Crystal record: Cs2GeBr5I (I4mm)

Cs2GeBr5I was modelled from Cs2GeCl5I (I4mm) by replacing Cl by Br.

Method
The geometry is from r2SCAN (VASP, 500 eV cutoff) under symmetry constraints. Values from the hybrid HSE06 (VASP), PBEsol (GPAW) and the machine-learned potential PET-OMat-S follow a separate relaxation.

Computing times, on virtual CPUs of a shared AMD EPYC server
Method | k-points | One run
r2SCAN (VASP) | 5×5×5 | not given
r2SCAN (GPAW) | 5×5×5 | 2.6 min on 4 CPUs
PBEsol (GPAW) | 5×5×5 | 2.1 min on 2 CPUs
rSCAN (GPAW) | 5×5×5 | 4.2 min on 2 CPUs
HSE06 (VASP) | 2×2×2 | not given
M05 (VASP) | 3×3×3 | not given
PET-OMat-S | n/a | under 1 s on 1 CPU
One run is the wall time to compute the 9-atom cell from scratch, at fixed geometry with those k-points, plus any analysis of its bands, orbitals and charges, which differs between methods. Semilocal runs correct the energies, forces and stresses of HSE06 (VASP) for a coarse k-mesh, and a single run's time leaves them out.

Spin-orbit coupling is left out of the properties listed below, though the crystal holds I. The formation energy's elemental references include the Br2 molecule and the I2 molecule. The HSE06 k-mesh is coarse, which can put its gap about 0.05 eV off.

Structure
Tetragonal, I4mm (No. 107), with a = 7.863 Å, c = 10.762 Å
Br 2a (0, 0, 0.9804), 8c (0.274, 0.274, 0.2489)
Ge 2a (0, 0, 0.7492)
I 2a (0, 0, 0.4947)
Cs 4b (0, 1/2, 0.4979)

Ge has 5 Br at 2.49 to 2.52 and 1 I at 2.74 Å.

Properties
Property | r2SCAN | HSE06 | PBEsol | PET-OMat-S
Band gap (eV) | 0.75 | 1.67 | 0.29 | n/a
Formation energy (eV/atom) | −1.360 | −1.224 | −1.261 | −1.218
Volume per atom (Å³) | 36.96 | 38.52 | 35.03 | 39.70
Bulk modulus (GPa) | 11 | n/a | 11 | 8
Harmonic-mean electron mass (m_e) | 0.387 | 0.457 | n/a | n/a
Harmonic-mean hole mass (m_e) | n/a | 1.12 | n/a | n/a
Shear modulus (GPa) | 6 | n/a | 6 | 4
Debye temperature from elasticity (K) | 119 | n/a | 116 | 92

In r2SCAN the gap is direct; the valence edge is mainly I p and Br p; the conduction edge is mainly Br p and Ge s. M05 typically makes a semiconductor's gap 0.8 eV too wide. The hybrid M05 in the program VASP disagrees on the band gap, giving 2.36 eV. mBEEF in the program VASP has no result, as its relaxation didn't settle in 14 steps.

Stability
At 0 K, PBEsol finds no imaginary vibration at the zone centre.